Relaxed structures: VSnSe4

Biaxial strain was applied to a sheet of VSnSe4 in its plane. Positive strain is tensile. Only the atoms relaxed in the strained cells.

A sheet of VSnSe4, -0.75% biaxial strain in its plane, spin-polarized, relaxed in PBE (GPAW):
6
Lattice="6.6119 0 0 0 3.5244 0 0 0 16.0898" pbc="T T F"
Se 2.281 0 6.53
Se 5.255 1.762 6.465
Sn 0 0 8.045
V 3.306 1.762 8.045
Se 4.331 0 9.56
Se 1.357 1.762 9.624

A sheet of VSnSe4, +0.75% biaxial strain in its plane, spin-polarized, relaxed in PBE (GPAW):
6
Lattice="6.7118 0 0 0 3.5777 0 0 0 16.0898" pbc="T T F"
Se 2.321 0 6.549
Se 5.329 1.789 6.491
Sn 0 0 8.045
V 3.356 1.789 8.045
Se 4.39 0 9.541
Se 1.383 1.789 9.599

A sheet of VSnSe4, +1.5% biaxial strain in its plane, spin-polarized, relaxed in PBE (GPAW):
6
Lattice="6.7618 0 0 0 3.6043 0 0 0 16.0898" pbc="T T F"
Se 5.366 1.802 6.504
Se 2.342 0 6.558
Sn 0 0 8.045
V 3.381 1.802 8.045
Se 4.42 0 9.531
Se 1.395 1.802 9.586
